Crystal record: SbCrO3 (R32)

SbCrO3 was built from BiCrO3 (R32; itself made from Cr2O3 by substitution) by replacing Bi by Sb.

The geometry is from PBE (VASP, 520 eV cutoff) under symmetry constraints. Values from the machine-learned potential MACE-MPA-0 follow a separate relaxation.

Computing times, on virtual CPUs of a shared server
Method | k-points | One run
PBE (VASP) | 5×5×5 | 3.7 min on 1 CPU
MACE-MPA-0 | n/a | under 1 s on 1 CPU
One run is the wall time to compute the 10-atom cell from scratch, at fixed geometry with those k-points, plus any analysis of its bands, orbitals and charges, which differs between methods.

A machine-learned potential finds that this structure, once disturbed, distorts and gains at least 20 meV per atom. Bulk SbCrO3 was computed with parallel spins. At its relaxed geometry under PBE, one antiparallel start ends about 35 meV per magnetic atom higher, and no other order was tried.

The crystal is trigonal (R32). Its primitive cell in POSCAR format:
SbCrO3
1.0
2.759 1.5929 4.7621
-2.759 1.5929 4.7621
0 -3.1858 4.7621
O Cr Sb
6 2 2
Direct
0.3384 0 0.6616
0 0.6616 0.3384
0.6616 0.3384 0
0.2342 0.5 0.7658
0.7658 0.2342 0.5
0.5 0.7658 0.2342
0.3996 0.3996 0.3996
0.6004 0.6004 0.6004
0.1065 0.1065 0.1065
0.8935 0.8935 0.8935

Cr has 6 O at 2.05 to 2.06 Å; Sb has 6 O at 2.22 to 2.41 Å.

Method | Band gap (eV) | Formation energy (eV/atom) | Spin moment per atom (μB) | Volume per atom (Å³)
PBE | 0.25 | −1.395 | 0.60 | 12.56
MACE-MPA-0 | n/a | n/a | n/a | 12.80

The PBE gap is so narrow that the bands may be crossed or inverted.

At 0 K, MACE-MPA-0 finds it unstable against strain.